Relaxed structures: Cd2HgZn3S6

Biaxial strain was applied to Cd2HgZn3S6 in the (10-10) plane. Positive strain is tensile. Indices refer to the conventional cell of the ordered crystal (P3m1). The atoms and the rest of the lattice relaxed, so that the only stress is the imposed one.

Cd2HgZn3S6 (P3m1), -2% biaxial strain in the (10-10) plane, relaxed in r2SCAN:
{"group": "Cm", "cell": {"a": 7.019, "b": 3.889, "c": 19.357, "beta": 90.02}, "sites": [["Cd", "2a", 0.0106, 0, 0.0072], ["Cd", "2a", 0.3423, 0, 0.8281], ["Hg", "2a", 0.4857, 0.5, 0.4929], ["S", "2a", 0.0159, 0, 0.8783], ["S", "2a", 0.1613, 0.5, 0.5459], ["S", "2a", 0.162, 0.5, 0.2098], ["S", "2a", 0.337, 0, 0.0567], ["S", "2a", 0.3395, 0, 0.6986], ["S", "2a", 0.4867, 0.5, 0.3632], ["Zn", "2a", 0.1573, 0.5, 0.3293], ["Zn", "2a", 0.1689, 0.5, 0.6645], ["Zn", "2a", 0.3328, 0, 0.1756]]}

Cd2HgZn3S6 (P3m1), -2% biaxial strain in the (10-10) plane, relaxed in PBEsol:
{"group": "Cm", "cell": {"a": 6.972, "b": 3.862, "c": 19.183, "beta": 90.01}, "sites": [["Cd", "2a", 0.0106, 0, 0.007], ["Cd", "2a", 0.3421, 0, 0.8282], ["Hg", "2a", 0.4864, 0.5, 0.4932], ["S", "2a", 0.0157, 0, 0.878], ["S", "2a", 0.1617, 0.5, 0.5457], ["S", "2a", 0.162, 0.5, 0.2096], ["S", "2a", 0.337, 0, 0.0563], ["S", "2a", 0.3394, 0, 0.6985], ["S", "2a", 0.4863, 0.5, 0.3634], ["Zn", "2a", 0.1572, 0.5, 0.3296], ["Zn", "2a", 0.1686, 0.5, 0.6649], ["Zn", "2a", 0.333, 0, 0.1756]]}

Cd2HgZn3S6 (P3m1), -1% biaxial strain in the (10-10) plane, relaxed in r2SCAN:
{"group": "Cm", "cell": {"a": 6.945, "b": 3.929, "c": 19.554, "beta": 90.01}, "sites": [["Cd", "2a", 0.0053, 0, 0.0068], ["Cd", "2a", 0.3378, 0, 0.8278], ["Hg", "2a", 0.493, 0.5, 0.4924], ["S", "2a", 0.0079, 0, 0.8787], ["S", "2a", 0.1642, 0.5, 0.5462], ["S", "2a", 0.1642, 0.5, 0.2102], ["S", "2a", 0.3351, 0, 0.0571], ["S", "2a", 0.3365, 0, 0.699], ["S", "2a", 0.4933, 0.5, 0.3636], ["Zn", "2a", 0.162, 0.5, 0.3289], ["Zn", "2a", 0.1679, 0.5, 0.6641], ["Zn", "2a", 0.3329, 0, 0.1752]]}

Cd2HgZn3S6 (P3m1), -1% biaxial strain in the (10-10) plane, relaxed in PBEsol:
{"group": "Cm", "cell": {"a": 6.898, "b": 3.901, "c": 19.378, "beta": 90.0}, "sites": [["Cd", "2a", 0.0053, 0, 0.0066], ["Cd", "2a", 0.3376, 0, 0.8279], ["Hg", "2a", 0.4933, 0.5, 0.4928], ["S", "2a", 0.0078, 0, 0.8784], ["S", "2a", 0.1642, 0.5, 0.21], ["S", "2a", 0.1643, 0.5, 0.546], ["S", "2a", 0.3351, 0, 0.0566], ["S", "2a", 0.3365, 0, 0.699], ["S", "2a", 0.4932, 0.5, 0.3638], ["Zn", "2a", 0.1619, 0.5, 0.3292], ["Zn", "2a", 0.1677, 0.5, 0.6645], ["Zn", "2a", 0.333, 0, 0.1752]]}

Cd2HgZn3S6 (P3m1), +1% biaxial strain in the (10-10) plane, relaxed in r2SCAN:
{"group": "Cm", "cell": {"a": 6.804, "b": 4.008, "c": 19.949, "beta": 90.01}, "sites": [["Cd", "2a", 0.0052, 0, 0.9938], ["Cd", "2a", 0.171, 0.5, 0.1727], ["Hg", "2a", 0.4934, 0.5, 0.5083], ["S", "2a", 0.0078, 0, 0.1207], ["S", "2a", 0.1683, 0.5, 0.9424], ["S", "2a", 0.1699, 0.5, 0.3002], ["S", "2a", 0.3307, 0, 0.7891], ["S", "2a", 0.3313, 0, 0.4533], ["S", "2a", 0.4932, 0.5, 0.6356], ["Zn", "2a", 0.166, 0.5, 0.8256], ["Zn", "2a", 0.3285, 0, 0.6718], ["Zn", "2a", 0.3347, 0, 0.3367]]}

Cd2HgZn3S6 (P3m1), +1% biaxial strain in the (10-10) plane, relaxed in PBEsol:
{"group": "Cm", "cell": {"a": 6.756, "b": 3.98, "c": 19.77, "beta": 90.01}, "sites": [["Cd", "2a", 0.0052, 0, 0.994], ["Cd", "2a", 0.1709, 0.5, 0.1726], ["Hg", "2a", 0.4936, 0.5, 0.5079], ["S", "2a", 0.0078, 0, 0.1209], ["S", "2a", 0.1683, 0.5, 0.9428], ["S", "2a", 0.1698, 0.5, 0.3001], ["S", "2a", 0.3307, 0, 0.7893], ["S", "2a", 0.3313, 0, 0.4535], ["S", "2a", 0.4931, 0.5, 0.6353], ["Zn", "2a", 0.1662, 0.5, 0.8256], ["Zn", "2a", 0.3286, 0, 0.6714], ["Zn", "2a", 0.3345, 0, 0.3364]]}

Cd2HgZn3S6 (P3m1), +2% biaxial strain in the (10-10) plane, relaxed in r2SCAN:
{"group": "Cm", "cell": {"a": 6.737, "b": 4.048, "c": 20.147, "beta": 90.02}, "sites": [["Cd", "2a", 0.325, 0, 0.8272], ["Cd", "2a", 0.4898, 0.5, 0.006], ["Hg", "2a", 0.0127, 0, 0.4915], ["S", "2a", 0.0135, 0, 0.3647], ["S", "2a", 0.1704, 0.5, 0.5469], ["S", "2a", 0.172, 0.5, 0.2111], ["S", "2a", 0.3268, 0, 0.7002], ["S", "2a", 0.3303, 0, 0.0579], ["S", "2a", 0.4847, 0.5, 0.8796], ["Zn", "2a", 0.1639, 0.5, 0.663], ["Zn", "2a", 0.1762, 0.5, 0.3279], ["Zn", "2a", 0.3347, 0, 0.1741]]}

Cd2HgZn3S6 (P3m1), +2% biaxial strain in the (10-10) plane, relaxed in PBEsol:
{"group": "Cm", "cell": {"a": 6.688, "b": 4.019, "c": 19.966, "beta": 90.02}, "sites": [["Cd", "2a", 0.3254, 0, 0.8272], ["Cd", "2a", 0.4898, 0.5, 0.0057], ["Hg", "2a", 0.0121, 0, 0.4918], ["S", "2a", 0.0135, 0, 0.365], ["S", "2a", 0.1701, 0.5, 0.5467], ["S", "2a", 0.1719, 0.5, 0.211], ["S", "2a", 0.327, 0, 0.7003], ["S", "2a", 0.3304, 0, 0.0574], ["S", "2a", 0.4851, 0.5, 0.8794], ["Zn", "2a", 0.1644, 0.5, 0.6633], ["Zn", "2a", 0.176, 0.5, 0.3282], ["Zn", "2a", 0.3344, 0, 0.174]]}

Cd2HgZn3S6 (P3m1), +2% biaxial strain in the (10-10) plane, other dimensions held, relaxed in r2SCAN:
{"group": "Cm", "cell": {"a": 6.873, "b": 4.048, "c": 20.147, "beta": 90.0}, "sites": [["Cd", "2a", 0.3295, 0, 0.8277], ["Cd", "2a", 0.4953, 0.5, 0.0064], ["Hg", "2a", 0.0057, 0, 0.4922], ["S", "2a", 0.0063, 0, 0.3646], ["S", "2a", 0.1682, 0.5, 0.5465], ["S", "2a", 0.1692, 0.5, 0.2108], ["S", "2a", 0.3302, 0, 0.7], ["S", "2a", 0.332, 0, 0.0573], ["S", "2a", 0.4928, 0.5, 0.8792], ["Zn", "2a", 0.1651, 0.5, 0.6631], ["Zn", "2a", 0.1714, 0.5, 0.3281], ["Zn", "2a", 0.3342, 0, 0.1741]]}

Cd2HgZn3S6 (P3m1), +2% biaxial strain in the (10-10) plane, other dimensions held, relaxed in PBEsol:
{"group": "Cm", "cell": {"a": 6.825, "b": 4.019, "c": 19.966, "beta": 90.0}, "sites": [["Cd", "2a", 0.3297, 0, 0.8278], ["Cd", "2a", 0.4953, 0.5, 0.0061], ["Hg", "2a", 0.0055, 0, 0.4925], ["S", "2a", 0.0063, 0, 0.3649], ["S", "2a", 0.1681, 0.5, 0.5463], ["S", "2a", 0.1692, 0.5, 0.2107], ["S", "2a", 0.3303, 0, 0.7001], ["S", "2a", 0.332, 0, 0.0568], ["S", "2a", 0.493, 0.5, 0.879], ["Zn", "2a", 0.1654, 0.5, 0.6634], ["Zn", "2a", 0.1712, 0.5, 0.3285], ["Zn", "2a", 0.3341, 0, 0.174]]}
